AuBiSe2 (P3m1)

The starting structure is that of ZnTe (P6_3mc), with Zn replaced by equal parts of Au and Bi and Te replaced by Se in one ordered arrangement.

The geometry is from PBEsol (VASP, 450 eV cutoff) under symmetry constraints. Values from the machine-learned potential MACE-MPA-0 follow a separate relaxation.

Computing times, on virtual CPUs of a shared server
Method | k-points | One run
PBEsol (VASP) | 10×10×5 | 85 s on 1 CPU
MACE-MPA-0 | n/a | under 1 s on 1 CPU
One run is the wall time to compute the 4-atom cell from scratch, at fixed geometry with those k-points, plus any analysis of its bands, orbitals and charges, which differs between methods.

A machine-learned potential finds that this structure, once disturbed, distorts and gains at least 123 meV per atom. The density of states is a broadened average over interpolated bands, and can be 20% or more from the value at the Fermi level itself. The Fermi velocity is from interpolated bands, which at times puts it 10 to 20% too low.

Trigonal, P3m1 (No. 156), with a = 4.318 Å, c = 7.103 Å
Se 1b (1/3, 2/3, 0.348), 1c (2/3, 1/3, 0.954)
Au 1b (1/3, 2/3, 0.899)
Bi 1c (2/3, 1/3, 0.549)

Property | Method and value
Formation energy (eV/atom) | PBEsol gives 0.017, MACE-MPA-0 gives −0.081
Volume per atom (Å³) | PBEsol gives 28.68, MACE-MPA-0 gives 32.94
Density of states at E_F (states/eV per atom) | PBEsol gives 0.26
Mean Fermi velocity (10⁵ m/s) | PBEsol gives 4.5

It has no band gap in PBEsol, and the states at the Fermi level are mainly Se p, Au d and Bi p.

At 0 K, MACE-MPA-0 finds a vibration that is very soft or unstable.